Computed properties of NiPdZn5 (P4/mmm)

NiPdZn5 was derived from NiAgZn5 (P4/mmm) by replacing Ag by Pd. Relaxed with r2SCAN (VASP) in place of r2SCAN (our DFT code), this cell has proportions that differ by 3%, so its geometry is uncertain.

Our DFT code relaxed the cell in r2SCAN, with our DFT code's soft PAW datasets, plane waves to 500 eV, Gaussian smearing of 0.1 eV. A copy was also relaxed with PBEsol (our DFT code) and the machine-learned potential MACE-MPA-0.

Computing times, on virtual CPUs of a shared AMD EPYC server
Method | k-points | One run
r2SCAN (our DFT code) | 9×9×6 | 41 s on 1 CPU
r2SCAN (VASP) | 9×9×6 | not given
PBEsol (our DFT code) | 9×9×6 | 24 s on 1 CPU
mBEEF (VASP) | 9×9×6 | not given
r2SCAN (our DFT code, second run) | 9×9×6 | 30 s on 1 CPU
HSE06 (our DFT code) | 7×7×5 | 36 s on 4 CPUs
MACE-MPA-0 | n/a | under 1 s on 1 CPU
One run is the wall time to compute the 7-atom cell from scratch, at fixed geometry with those k-points, plus any analysis of its bands, orbitals and charges, which differs between methods.

The properties listed below are for a state with no moment on Ni. The density of states is a broadened average over interpolated bands, and can be 20% or more from the value at the Fermi level itself.

Property | r2SCAN | PBEsol | MACE-MPA-0
Formation energy (eV/atom) | −0.209 | −0.196 | −0.199
Volume per atom (Å³) | 14.21 | 13.99 | 14.78
Bulk modulus (GPa) | n/a | 123 | 92
Density of states at E_F (states/eV per atom) | 0.36 | 0.40 | n/a
Highest phonon at Γ (cm⁻¹) | n/a | 271 | 233

It has no band gap in r2SCAN. It has none in HSE06 either.

At 0 K, MACE-MPA-0 finds it unstable, with imaginary vibration in a supercell of 56 atoms (down to 50i cm⁻¹).

The crystal is tetragonal, P4/mmm (No. 123), with a = 4.120 Å, c = 5.859 Å. Its sites are Ni 1a (0, 0, 0); Zn 1b (0, 0, 1/2), 4i (0, 1/2, 0.218); Pd 1d (1/2, 1/2, 1/2).